Relaxed structures: URuGa5

The amount of Au in URuGa5 was varied, by putting it in place of one Ru atom in cells of 42 and 28 atoms. In each cell the atoms and the lattice relaxed.

Au substituting for Ru in URuGa5 (P4/mmm), 25% Au, spin-polarized, not the ground state, relaxed in PBEsol (VASP) (doubtful):
{"group": "I4/mmm", "cell": {"a": 8.579, "c": 13.354}, "sites": [["Au", "2a", 0, 0, 0], ["Ga", "8f", 0.25, 0.25, 0.25], ["Ga", "16n", 0, 0.2493, 0.3997], ["Ga", "16n", 0, 0.2562, 0.103], ["Ru", "2b", 0, 0, 0.5], ["Ru", "4c", 0, 0.5, 0], ["U", "4d", 0, 0.5, 0.25], ["U", "4e", 0, 0, 0.2519]]}

Au substituting for Ru in URuGa5 (P4/mmm), 25% Au, spin-polarized, not the ground state, relaxed in r2SCAN (VASP) (doubtful):
{"group": "I4/mmm", "cell": {"a": 8.673, "c": 13.577}, "sites": [["Au", "2a", 0, 0, 0], ["Ga", "8f", 0.25, 0.25, 0.25], ["Ga", "16n", 0, 0.2484, 0.4019], ["Ga", "16n", 0, 0.2575, 0.1005], ["Ru", "2b", 0, 0, 0.5], ["Ru", "4c", 0, 0.5, 0], ["U", "4d", 0, 0.5, 0.25], ["U", "4e", 0, 0, 0.2496]]}
